Relaxed structures: Sn3Ge4

One point defect at a time was put into Sn3Ge4: Ge vacancy (site 3 of 8); Sn vacancy (site 1 of 6). The perfect cell has 42 atoms. Its lattice was held, and the atoms relaxed.

A neutral Ge vacancy (site 3 of 8) in Sn3Ge4 (Cm), 42-atom cell, relaxed in r2SCAN:
41
Lattice="-6.4359 -3.7158 0 -6.4359 3.7158 0 0 2.4772 -24.608" pbc="T T T"
Ge -6.434 -1.259 -24.202
Ge -8.583 2.458 -24.203
Ge -4.289 2.461 -24.206
Ge -6.438 -1.295 -21.73
Ge -8.581 2.422 -21.73
Ge -4.291 2.415 -21.729
Sn -8.585 -0.059 -20.807
Sn -4.292 -0.073 -20.798
Sn -6.434 3.656 -20.807
Ge -8.583 -0.112 -18.127
Ge -4.29 -0.133 -18.112
Ge -6.433 3.604 -18.127
Ge -6.422 1.128 -17.404
Ge -2.159 1.129 -17.404
Ge -10.726 1.077 -17.323
Ge -6.434 1.07 -14.924
Ge -2.148 1.07 -14.924
Ge -10.727 1.051 -14.792
Ge -6.468 -1.383 -14.176
Ge -8.55 2.333 -14.176
Ge -4.291 2.182 -13.99
Ge -6.491 -1.134 -11.722
Ge -8.527 2.583 -11.722
Sn -4.291 0.545 -11.328
Sn -8.913 -0.006 -10.97
Sn -6.104 3.711 -10.972
Ge -4.29 0.235 -8.535
Ge -8.58 0.17 -8.321
Ge -6.436 3.887 -8.322
Sn -10.726 1.461 -7.483
Sn -6.402 1.405 -7.442
Sn -2.178 1.404 -7.441
Sn -10.727 1.347 -4.618
Sn -6.432 1.294 -4.589
Sn -2.148 1.297 -4.588
Sn -6.438 -1.18 -3.358
Sn -8.578 2.537 -3.362
Sn -4.291 2.566 -3.393
Sn -6.437 -1.254 -0.514
Sn -8.579 2.462 -0.518
Sn -4.29 2.469 -0.535
